Relaxed structures: Ti4Si3Ge

Biaxial strain was applied to Ti4Si3Ge in the (001) plane. Positive strain is tensile. Indices refer to the conventional cell of the ordered crystal (P2/m). The atoms and the rest of the lattice relaxed, so that the only stress is the imposed one.

Ti4Si3Ge (P2/m), -1.2% biaxial strain in the (001) plane, relaxed in PBEsol (GPAW):
{"group": "P2/m", "cell": {"a": 4.237, "b": 3.574, "c": 7.617, "beta": 93.12}, "sites": [["Ge", "1e", 0.5, 0.5, 0], ["Si", "1a", 0, 0, 0], ["Si", "1c", 0, 0, 0.5], ["Si", "1h", 0.5, 0.5, 0.5], ["Ti", "2m", 0.497, 0, 0.2558], ["Ti", "2n", 0.0022, 0.5, 0.7475]]}

Ti4Si3Ge (P2/m), +1.2% biaxial strain in the (001) plane, relaxed in PBEsol (GPAW):
{"group": "P2/m", "cell": {"a": 4.34, "b": 3.661, "c": 7.468, "beta": 94.63}, "sites": [["Ge", "1e", 0.5, 0.5, 0], ["Si", "1a", 0, 0, 0], ["Si", "1c", 0, 0, 0.5], ["Si", "1h", 0.5, 0.5, 0.5], ["Ti", "2m", 0.4973, 0, 0.2562], ["Ti", "2n", 0.0017, 0.5, 0.7469]]}

Ti4Si3Ge (P2/m), +2.4% biaxial strain in the (001) plane, relaxed in PBEsol (GPAW):
{"group": "P2/m", "cell": {"a": 4.391, "b": 3.704, "c": 7.391, "beta": 95.32}, "sites": [["Ge", "1e", 0.5, 0.5, 0], ["Si", "1a", 0, 0, 0], ["Si", "1c", 0, 0, 0.5], ["Si", "1h", 0.5, 0.5, 0.5], ["Ti", "2m", 0.497, 0, 0.2562], ["Ti", "2n", 0.0018, 0.5, 0.7467]]}

Ti4Si3Ge (P2/m), +2.4% biaxial strain in the (001) plane, other dimensions held, relaxed in PBEsol (GPAW):
{"group": "P2/m", "cell": {"a": 4.391, "b": 3.704, "c": 7.541, "beta": 93.95}, "sites": [["Ge", "1e", 0.5, 0.5, 0], ["Si", "1a", 0, 0, 0], ["Si", "1c", 0, 0, 0.5], ["Si", "1h", 0.5, 0.5, 0.5], ["Ti", "2m", 0.4974, 0, 0.2565], ["Ti", "2n", 0.0017, 0.5, 0.7467]]}
